Crystal record: PbGe4SeTe4 (I4/mmm)

PbGe4SeTe4 was derived from PbSn4SeTe4 (I4/mmm; itself made from PbSn4Te5 by substitution) by replacing Sn by Ge.

r2SCAN: meta-GGA DFT (our DFT code), gave the structure
HSE06: hybrid DFT (our DFT code), relaxed for itself
PBEsol: plane-wave DFT (our DFT code), relaxed for itself
PET-MAD-S 1.6: machine-learned potential, relaxed for itself

Computing times, on virtual CPUs of a shared AMD EPYC server
Method | k-points | One run
r2SCAN (our DFT code) | 7×7×7 | 1.7 min on 1 CPU
PBEsol (our DFT code) | 7×7×7 | 60 s on 1 CPU
SCAN (VASP) | 7×7×7 | not given
HLE17 (VASP) | 7×7×7 | not given
HISS (our DFT code) | 7×7×7 | 46 s on 16 CPUs
HSE06 (our DFT code) | 7×7×7 | 40 s on 16 CPUs
PET-MAD-S 1.6 | n/a | under 1 s on 1 CPU
One run is the wall time to compute the 10-atom cell from scratch, at fixed geometry with those k-points, plus any analysis of its bands, orbitals and charges, which differs between methods.

A machine-learned potential finds that this structure, once disturbed, distorts and gains at least 32 meV per atom. Spin-orbit coupling is left out of the properties listed below, though the crystal holds Pb and Te.

data_PbGe4SeTe4
_symmetry_space_group_name_H-M 'I4/mmm'
_symmetry_Int_Tables_number 139
_cell_length_a 4.255
_cell_length_b 4.255
_cell_length_c 30.241
_cell_angle_alpha 90
_cell_angle_beta 90
_cell_angle_gamma 90
loop_
_atom_site_label
_atom_site_fract_x
_atom_site_fract_y
_atom_site_fract_z
Se1 0 0 0.5
Ge1 0 0 0.3991
Ge2 0 0 0.2
Te1 0 0 0.1048
Te2 0 0 0.3013
Pb1 0 0 0

The polar vibrations of monochalcogenides of Ge, Sn or Pb are sensitive to the pseudopotential, the basis and, with a narrow gap or none, the k-mesh. Under one functional, two programs can differ on them by tens of cm⁻¹, and even on whether the cell is stable, so a difference between methods needn't come from the functional. At 0 K, r2SCAN finds it unstable, with imaginary vibration at the zone centre (down to 111i cm⁻¹).

Property | r2SCAN | HSE06 | PBEsol | PET-MAD-S 1.6
Band gap (eV) | 0.36 | 0.63 | 0.28 | n/a
Formation energy (eV/atom) | −0.112 | −0.122 | −0.161 | −0.126
Volume per atom (Å³) | 27.37 | 27.19 | 26.32 | 27.46
Harmonic-mean electron mass (m_e) | 0.062 | 0.077 | n/a | n/a
Harmonic-mean hole mass (m_e) | 0.04 | n/a | n/a | n/a
Highest TO phonon at Γ (cm⁻¹) | 143 | n/a | 139 | 144

In r2SCAN the gap is indirect; the valence edge is mainly Te p and Ge s; the conduction edge is mainly Ge p.